Relaxed structures: InGa2N2As

One point defect at a time was put into InGa2N2As: N vacancy (next to 4 Ga); N-on-As antisite (site 1 of 2). The perfect cell has 48 atoms. Its lattice was held, and the atoms relaxed.

A neutral N vacancy (next to 4 Ga) in InGa2N2As (P3m1), 48-atom cell, spin-polarized, relaxed in r2SCAN:
{"group": "P3m1", "cell": {"a": 7.14, "c": 17.689}, "sites": [["As", "1a", 0, 0, 0.1102], ["As", "1c", "2/3", "1/3", 0.3077], ["As", "3d", 0.0038, 0.5019, 0.1136], ["As", "3d", 0.1507, 0.3014, 0.3149], ["Ga", "1a", 0, 0, 0.4231], ["Ga", "1a", 0, 0, 0.9707], ["Ga", "1c", "2/3", "1/3", 0.1719], ["Ga", "1c", "2/3", "1/3", 0.5084], ["Ga", "3d", 0.0002, 0.5001, 0.9723], ["Ga", "3d", 0.0051, 0.5025, 0.368], ["Ga", "3d", 0.1642, 0.3284, 0.1768], ["Ga", "3d", 0.1755, 0.3511, 0.5056], ["In", "1a", 0, 0, 0.6543], ["In", "1c", "2/3", "1/3", 0.818], ["In", "3d", 0.1666, 0.3332, 0.8175], ["In", "3d", 0.5001, 0.0002, 0.6554], ["N", "1a", 0, 0, 0.7778], ["N", "1c", "2/3", "1/3", 0.6176], ["N", "1c", "2/3", "1/3", 0.9428], ["N", "3d", 0.0001, 0.5001, 0.478], ["N", "3d", 0.1667, 0.3335, 0.9423], ["N", "3d", 0.1672, 0.3344, 0.6156], ["N", "3d", 0.5001, 0.0002, 0.7787]]}

A neutral N vacancy (next to 4 Ga) in InGa2N2As (P3m1), 48-atom cell, spin-polarized, relaxed in PBEsol:
{"group": "P3m1", "cell": {"a": 7.104, "c": 17.771}, "sites": [["As", "1a", 0, 0, 0.11], ["As", "1c", "2/3", "1/3", 0.3072], ["As", "3d", 0.0049, 0.5024, 0.1115], ["As", "3d", 0.143, 0.2861, 0.3145], ["Ga", "1a", 0, 0, 0.4324], ["Ga", "1a", 0, 0, 0.9697], ["Ga", "1c", "2/3", "1/3", 0.1723], ["Ga", "1c", "2/3", "1/3", 0.5082], ["Ga", "3d", 0.0106, 0.5053, 0.3683], ["Ga", "3d", 0.1651, 0.3303, 0.1777], ["Ga", "3d", 0.1762, 0.3524, 0.5066], ["Ga", "3d", 0.5, 0.0001, 0.9703], ["In", "1a", 0, 0, 0.6542], ["In", "1c", "2/3", "1/3", 0.8179], ["In", "3d", 0.1664, 0.3328, 0.8172], ["In", "3d", 0.5003, 0.0007, 0.6561], ["N", "1a", 0, 0, 0.7772], ["N", "1c", "2/3", "1/3", 0.6173], ["N", "1c", "2/3", "1/3", 0.9423], ["N", "3d", 0.0001, 0.5, 0.4778], ["N", "3d", 0.1666, 0.3331, 0.9417], ["N", "3d", 0.1677, 0.3354, 0.6162], ["N", "3d", 0.5001, 0.0003, 0.7786]]}

A neutral N-on-As antisite (site 1 of 2) in InGa2N2As (P3m1), 48-atom cell, relaxed in r2SCAN:
{"group": "P3m1", "cell": {"a": 7.14, "c": 17.689}, "sites": [["As", "1b", "1/3", "2/3", 0.112], ["As", "3d", 0.3132, 0.1566, 0.1205], ["As", "3d", 0.5006, 0.0012, 0.308], ["Ga", "1a", 0, 0, 0.2037], ["Ga", "1a", 0, 0, 0.5092], ["Ga", "1b", "1/3", "2/3", 0.3675], ["Ga", "1b", "1/3", "2/3", 0.9746], ["Ga", "3d", 0.0002, 0.5001, 0.5057], ["Ga", "3d", 0.3006, 0.1503, 0.3623], ["Ga", "3d", 0.3296, 0.1648, 0.9769], ["Ga", "3d", 0.5003, 0.0005, 0.1725], ["In", "1a", 0, 0, 0.8194], ["In", "1b", "1/3", "2/3", 0.6553], ["In", "3d", 0.3344, 0.1672, 0.6564], ["In", "3d", 0.5002, 0.0005, 0.8208], ["N", "1a", 0, 0, 0.3198], ["N", "1a", 0, 0, 0.6185], ["N", "1a", 0, 0, 0.9444], ["N", "1b", "1/3", "2/3", 0.4778], ["N", "1b", "1/3", "2/3", 0.7797], ["N", "3d", 0.3252, 0.1626, 0.4742], ["N", "3d", 0.334, 0.167, 0.78], ["N", "3d", 0.5005, 0.0011, 0.9463], ["N", "3d", 0.5006, 0.0011, 0.6157]]}

A neutral N-on-As antisite (site 1 of 2) in InGa2N2As (P3m1), 48-atom cell, relaxed in PBEsol:
{"group": "P3m1", "cell": {"a": 7.104, "c": 17.771}, "sites": [["As", "1a", 0, 0, 0.111], ["As", "3d", 0.1687, 0.3373, 0.3064], ["As", "3d", 0.5249, 0.0497, 0.1157], ["Ga", "1a", 0, 0, 0.3676], ["Ga", "1a", 0, 0, 0.9698], ["Ga", "1c", "2/3", "1/3", 0.2214], ["Ga", "1c", "2/3", "1/3", 0.5104], ["Ga", "3d", 0.1673, 0.3346, 0.5076], ["Ga", "3d", 0.1725, 0.3451, 0.1708], ["Ga", "3d", 0.5006, 0.0011, 0.971], ["Ga", "3d", 0.5139, 0.0278, 0.3676], ["In", "1a", 0, 0, 0.656], ["In", "1c", "2/3", "1/3", 0.8183], ["In", "3d", 0.0011, 0.5006, 0.657], ["In", "3d", 0.1664, 0.3328, 0.8189], ["N", "1a", 0, 0, 0.4769], ["N", "1a", 0, 0, 0.7784], ["N", "1c", "2/3", "1/3", 0.3343], ["N", "1c", "2/3", "1/3", 0.6187], ["N", "1c", "2/3", "1/3", 0.9426], ["N", "3d", 0.0007, 0.5004, 0.7791], ["N", "3d", 0.1664, 0.3329, 0.9437], ["N", "3d", 0.1669, 0.3339, 0.6164], ["N", "3d", 0.5017, 0.0033, 0.4773]]}
